Relaxed structures: Bi2Te2S

In Bi2Te2S, a fraction x of the S atoms was replaced by O. Every composition used one cell of 10 atoms with 2 of these sites, and the atoms and the lattice relaxed.

Bi2Te2S (C2/m), relaxed in rev-vdW-DF2 (VASP):
{"group": "C2/m", "cell": {"a": 7.406, "b": 4.275, "c": 10.3, "beta": 103.81}, "sites": [["Bi", "4i", 0.1092, 0.5, 0.827], ["S", "2a", 0, 0, 0], ["Te", "4i", 0.2162, 0, 0.6473]]}

Bi2Te2S (C2/m), relaxed in SCAN+rVV10 (VASP):
{"group": "C2/m", "cell": {"a": 7.363, "b": 4.251, "c": 10.362, "beta": 103.67}, "sites": [["Bi", "4i", 0.1091, 0.5, 0.8279], ["S", "2a", 0, 0, 0], ["Te", "4i", 0.2172, 0, 0.6514]]}

Bi2Te2S (C2/m), relaxed in HSE06+D3(BJ) (VASP):
{"group": "C2/m", "cell": {"a": 7.252, "b": 4.187, "c": 9.998, "beta": 104.01}, "sites": [["Bi", "4i", 0.1082, 0.5, 0.8247], ["S", "2a", 0, 0, 0], ["Te", "4i", 0.2139, 0, 0.6422]]}

Bi4Te4SO (P2/m), unstable to distortion according to a learned potential, relaxed in r2SCAN+D3(BJ) (VASP):
{"group": "P2/m", "cell": {"a": 7.194, "b": 4.163, "c": 10.177, "beta": 103.18}, "sites": [["Bi", "2m", 0.3694, 0, 0.1635], ["Bi", "2n", 0.1006, 0.5, 0.8542], ["O", "1a", 0, 0, 0], ["S", "1e", 0.5, 0.5, 0], ["Te", "2m", 0.2229, 0, 0.6763], ["Te", "2n", 0.2765, 0.5, 0.3521]]}

Bi4Te4SO (P2/m), unstable to distortion according to a learned potential, relaxed in SCAN+rVV10 (VASP):
{"group": "P2/m", "cell": {"a": 7.184, "b": 4.152, "c": 10.149, "beta": 103.36}, "sites": [["Bi", "2m", 0.3704, 0, 0.1646], ["Bi", "2n", 0.0989, 0.5, 0.8532], ["O", "1a", 0, 0, 0], ["S", "1e", 0.5, 0.5, 0], ["Te", "2m", 0.2209, 0, 0.6743], ["Te", "2n", 0.2786, 0.5, 0.3545]]}

Bi4Te4SO (P2/m), unstable to distortion according to a learned potential, relaxed in HSE06+D3(BJ) (VASP):
{"group": "P2/m", "cell": {"a": 7.078, "b": 4.095, "c": 9.751, "beta": 103.62}, "sites": [["Bi", "2m", 0.371, 0, 0.1686], ["Bi", "2n", 0.0987, 0.5, 0.8513], ["O", "1a", 0, 0, 0], ["S", "1e", 0.5, 0.5, 0], ["Te", "2m", 0.2181, 0, 0.6655], ["Te", "2n", 0.2805, 0.5, 0.3652]]}

Bi2Te2O (C2/m), relaxed in rev-vdW-DF2 (VASP):
{"group": "C2/m", "cell": {"a": 7.065, "b": 4.09, "c": 9.837, "beta": 103.7}, "sites": [["Bi", "4i", 0.1209, 0.5, 0.8591], ["O", "2a", 0, 0, 0], ["Te", "4i", 0.2223, 0, 0.6628]]}

Bi2Te2O (C2/m), relaxed in r2SCAN+D3(BJ) (VASP):
{"group": "C2/m", "cell": {"a": 7.043, "b": 4.074, "c": 9.92, "beta": 103.61}, "sites": [["Bi", "4i", 0.1213, 0.5, 0.8608], ["O", "2a", 0, 0, 0], ["Te", "4i", 0.224, 0, 0.6692]]}

Bi2Te2O (C2/m), relaxed in SCAN+rVV10 (VASP):
{"group": "C2/m", "cell": {"a": 7.018, "b": 4.07, "c": 9.921, "beta": 103.48}, "sites": [["Bi", "4i", 0.1234, 0.5, 0.8605], ["O", "2a", 0, 0, 0], ["Te", "4i", 0.2253, 0, 0.6684]]}

Bi2Te2O (C2/m), relaxed in HSE06+D3(BJ) (VASP):
{"group": "C2/m", "cell": {"a": 6.946, "b": 4.009, "c": 9.481, "beta": 104.16}, "sites": [["Bi", "4i", 0.119, 0.5, 0.8572], ["O", "2a", 0, 0, 0], ["Te", "4i", 0.219, 0, 0.6571]]}
